Relaxed structures: HfSn3O8

Hydrostatic pressure was applied to HfSn3O8. The atoms and the lattice relaxed at each pressure.

HfSn3O8 (P-4m2), at 4 GPa, relaxed in PBE (VASP):
{"group": "P-4m2", "cell": {"a": 3.576, "c": 10.752}, "sites": [["Hf", "1a", 0, 0, 0], ["O", "2g", 0, 0.5, 0.1548], ["O", "2g", 0, 0.5, 0.4071], ["O", "2g", 0, 0.5, 0.6588], ["O", "2g", 0, 0.5, 0.9099], ["Sn", "1d", 0, 0, 0.5], ["Sn", "2f", 0.5, 0.5, 0.2485]]}

HfSn3O8 (P-4m2), at 8 GPa, relaxed in PBE (VASP):
{"group": "P-4m2", "cell": {"a": 3.558, "c": 10.619}, "sites": [["Hf", "1a", 0, 0, 0], ["O", "2g", 0, 0.5, 0.1534], ["O", "2g", 0, 0.5, 0.4054], ["O", "2g", 0, 0.5, 0.6569], ["O", "2g", 0, 0.5, 0.9079], ["Sn", "1d", 0, 0, 0.5], ["Sn", "2f", 0.5, 0.5, 0.2488]]}

HfSn3O8 (P-4m2), at 16 GPa, relaxed in PBE (VASP):
{"group": "P-4m2", "cell": {"a": 3.524, "c": 10.408}, "sites": [["Hf", "1a", 0, 0, 0], ["O", "2g", 0, 0.5, 0.151], ["O", "2g", 0, 0.5, 0.4026], ["O", "2g", 0, 0.5, 0.6538], ["O", "2g", 0, 0.5, 0.9045], ["Sn", "1d", 0, 0, 0.5], ["Sn", "2f", 0.5, 0.5, 0.2491]]}
